Relaxed structures: Ni2B

In Ni2B, every B atom was replaced by C or Al. Each began in the structure of Ni2B, and the atoms and the lattice relaxed within its symmetry.

Ni2B (P-62m), relaxed in PBEsol (our DFT code):
{"group": "P-62m", "cell": {"a": 5.38, "c": 3.105}, "sites": [["B", "1a", 0, 0, 0], ["B", "2d", "1/3", "2/3", 0.5], ["Ni", "3f", 0, 0.4035, 0], ["Ni", "3g", 0, 0.7407, 0.5]]}

Ni2B (P-62m), relaxed in N12 (VASP):
{"group": "P-62m", "cell": {"a": 5.444, "c": 3.068}, "sites": [["B", "1a", 0, 0, 0], ["B", "2d", "1/3", "2/3", 0.5], ["Ni", "3f", 0, 0.4045, 0], ["Ni", "3g", 0, 0.7405, 0.5]]}

Ni2C (P-62m), unstable to distortion according to a learned potential, relaxed in r2SCAN (our DFT code) (doubtful):
{"group": "P-62m", "cell": {"a": 5.238, "c": 3.236}, "sites": [["C", "1a", 0, 0, 0], ["C", "2d", "1/3", "2/3", 0.5], ["Ni", "3f", 0, 0.3811, 0], ["Ni", "3g", 0, 0.7217, 0.5]]}

Ni2C (P-62m), unstable to distortion according to a learned potential, relaxed in PBEsol (our DFT code):
{"group": "P-62m", "cell": {"a": 5.228, "c": 3.196}, "sites": [["C", "1a", 0, 0, 0], ["C", "2d", "1/3", "2/3", 0.5], ["Ni", "3f", 0, 0.3846, 0], ["Ni", "3g", 0, 0.7249, 0.5]]}

Ni2C (P-62m), unstable to distortion according to a learned potential, relaxed in N12 (VASP):
{"group": "P-62m", "cell": {"a": 5.262, "c": 3.091}, "sites": [["C", "1a", 0, 0, 0], ["C", "2d", "1/3", "2/3", 0.5], ["Ni", "3f", 0, 0.3939, 0], ["Ni", "3g", 0, 0.732, 0.5]]}

Ni2Al (P-62m), relaxed in r2SCAN (our DFT code):
{"group": "P-62m", "cell": {"a": 6.726, "c": 2.61}, "sites": [["Al", "1a", 0, 0, 0], ["Al", "2d", "1/3", "2/3", 0.5], ["Ni", "3f", 0, 0.3673, 0], ["Ni", "3g", 0, 0.7026, 0.5]]}

Ni2Al (P-62m), relaxed in PBEsol (our DFT code):
{"group": "P-62m", "cell": {"a": 6.716, "c": 2.606}, "sites": [["Al", "1a", 0, 0, 0], ["Al", "2d", "1/3", "2/3", 0.5], ["Ni", "3f", 0, 0.3672, 0], ["Ni", "3g", 0, 0.7021, 0.5]]}

Ni2Al (P-62m), relaxed in N12 (VASP):
{"group": "P-62m", "cell": {"a": 6.697, "c": 2.622}, "sites": [["Al", "1a", 0, 0, 0], ["Al", "2d", "1/3", "2/3", 0.5], ["Ni", "3f", 0, 0.3683, 0], ["Ni", "3g", 0, 0.7042, 0.5]]}

Ni2C (P-62m), held on the lattice of Ni2B, relaxed in r2SCAN (our DFT code):
{"group": "P-62m", "cell": {"a": 5.39, "c": 3.112}, "sites": [["C", "1a", 0, 0, 0], ["C", "2d", "1/3", "2/3", 0.5], ["Ni", "3f", 0, 0.3864, 0], ["Ni", "3g", 0, 0.7255, 0.5]]}

Ni2C (P-62m), held on the lattice of Ni2B, relaxed in PBEsol (our DFT code):
{"group": "P-62m", "cell": {"a": 5.38, "c": 3.105}, "sites": [["C", "1a", 0, 0, 0], ["C", "2d", "1/3", "2/3", 0.5], ["Ni", "3f", 0, 0.3868, 0], ["Ni", "3g", 0, 0.7265, 0.5]]}

Ni2C (P-62m), held on the lattice of Ni2B, relaxed in N12 (VASP):
{"group": "P-62m", "cell": {"a": 5.444, "c": 3.068}, "sites": [["C", "1a", 0, 0, 0], ["C", "2d", "1/3", "2/3", 0.5], ["Ni", "3f", 0, 0.3941, 0], ["Ni", "3g", 0, 0.7327, 0.5]]}
